Computed properties of TaNb3Ru4 (I4/mmm)

TaNb3Ru4 was modelled from TaRu (P4/mmm) by replacing 75% of the Ta by Nb in an ordered pattern.

The geometry is from r2SCAN (VASP, 450 eV cutoff) under symmetry constraints. Single-point runs followed with RPA@r2SCAN (VASP). Values from PBEsol (Quantum ESPRESSO) and the machine-learned potential MACE-MPA-0 follow a separate relaxation.

Computing times, on virtual CPUs of a shared Intel Xeon server
Method | k-points | One run
r2SCAN (VASP) | 9×9×9 | not given
r2SCAN (GPAW) | 9×9×9 | 3.5 min on 8 CPUs
PBEsol (Quantum ESPRESSO) | 9×9×9 | not given
RPA@r2SCAN (VASP) | n/a | not given
MACE-MPA-0 | n/a | under 1 s on 1 CPU
One run is the wall time to compute the 8-atom cell from scratch, at fixed geometry with those k-points, plus any analysis of its bands, orbitals and charges, which differs between methods. The RPA's time for a cell covers about twenty starts of its program, on the primitive cell and several k-meshes, which count as one run.

A machine-learned potential finds that this structure, once disturbed, distorts and gains at least 39 meV per atom. The RPA's numerical error is about 5 meV per atom in a crystal with a clear gap and 15 in one without, or at times three times that, so it doesn't resolve smaller differences. The density of states is a broadened average over interpolated bands, and can be 20% or more from the value at the Fermi level itself.

Property | Method and value
Formation energy (eV/atom) | r2SCAN gives −0.266, PBEsol gives −0.206, RPA@r2SCAN gives −0.261, MACE-MPA-0 gives −0.226
Volume per atom (Å³) | r2SCAN gives 15.78, PBEsol gives 15.45, MACE-MPA-0 gives 16.03
Bulk modulus (GPa) | MACE-MPA-0 gives 209
Density of states within 0.4 eV of E_F (states/eV per atom) | r2SCAN gives 1.03, PBEsol gives 1.07

It has no band gap in r2SCAN, and the states at the Fermi level are mainly Ru d and Nb d.

At 0 K, MACE-MPA-0 finds it unstable, with imaginary vibration at the zone centre (down to 110i cm⁻¹).

The crystal is tetragonal (I4/mmm). Its primitive cell in extended XYZ format, in Å:
8
Lattice="3.0516 3.0516 3.3882 -3.0516 3.0516 -3.3882 -3.0516 3.0516 3.3882" pbc="T T T"
Ru 1.526 1.526 1.694
Ru -1.526 4.577 1.694
Ru -1.526 1.526 1.694
Ru -1.526 1.526 -1.694
Nb 0 0 0
Nb -3.052 3.052 0
Nb 0 3.052 3.388
Ta 0 3.052 0